Relaxed structures: WMoSe4

Biaxial strain was applied to a sheet of WMoSe4 in its plane. Positive strain is tensile. Only the atoms relaxed in the strained cells.

A sheet of WMoSe4, -2% biaxial strain in its plane, relaxed in PBE (GPAW):
6
Lattice="5.6346 0 0 0 3.2526 0 0 0 16.3621" pbc="T T F"
Se 3.753 0 6.483
Se 0.94 1.626 6.483
Mo 1.873 0 8.181
W 4.7 1.626 8.181
Se 3.753 0 9.879
Se 0.94 1.626 9.88

A sheet of WMoSe4, -1% biaxial strain in its plane, relaxed in PBE (GPAW):
6
Lattice="5.6921 0 0 0 3.2858 0 0 0 16.3621" pbc="T T F"
Se 3.792 0 6.496
Se 0.949 1.643 6.495
Mo 1.892 0 8.181
W 4.748 1.643 8.181
Se 3.792 0 9.866
Se 0.949 1.643 9.867
